Computed properties of Zr3Ir2Cu (P4/mmm)

Zr3Ir2Cu was derived from Zr3Co2Cu (P4/mmm) by replacing Co by Ir.

The geometry is from r2SCAN (VASP, 500 eV cutoff) under symmetry constraints. Single-point runs followed with the hybrid HSE06 (VASP). Values from PBEsol (GPAW) and the machine-learned potential SevenNet-0 follow a separate relaxation.

Computing times, on virtual CPUs of a shared Intel Xeon server
Method | k-points | One run
r2SCAN (VASP) | 12×12×4 | not given
r2SCAN (GPAW) | 12×12×4 | 1.9 min on 8 CPUs
PBEsol (GPAW) | 12×12×4 | 87 s on 4 CPUs
MS0 (VASP) | 12×12×4 | not given
HSE06 (VASP) | 10×10×4 | not given
SevenNet-0 | n/a | under 1 s on 1 CPU
One run is the wall time to compute the 6-atom cell from scratch, at fixed geometry with those k-points, plus any analysis of its bands, orbitals and charges, which differs between methods. HSE06 (VASP) takes its exact exchange from every second k-point along each axis.

A machine-learned potential finds that this structure, once disturbed, distorts and gains at least 18 meV per atom. HSE06 tends to make a metal's bands too wide and its moments too large, so a GGA is often nearer to measurement. The density of states is a broadened average over interpolated bands, and can be 20% or more from the value at the Fermi level itself.

Property | r2SCAN | HSE06 | PBEsol | SevenNet-0
Formation energy (eV/atom) | −0.667 | n/a | −0.593 | −0.566
Volume per atom (Å³) | 17.67 | n/a | 17.20 | 18.00
Density of states at E_F (states/eV per atom) | 0.65 | 0.39 | 0.68 | n/a

It has no band gap in r2SCAN, and the states at the Fermi level are mainly Zr d and Ir d. It has none in HSE06 either.

At 0 K, SevenNet-0 finds almost no stiffness against one strain.

data_Zr3Ir2Cu
_symmetry_space_group_name_H-M 'P4/mmm'
_symmetry_Int_Tables_number 123
_cell_length_a 3.321
_cell_length_b 3.321
_cell_length_c 9.608
_cell_angle_alpha 90
_cell_angle_beta 90
_cell_angle_gamma 90
loop_
_atom_site_label
_atom_site_fract_x
_atom_site_fract_y
_atom_site_fract_z
Ir1 0.5 0.5 0.1673
Cu1 0.5 0.5 0.5
Zr1 0 0 0
Zr2 0 0 0.3338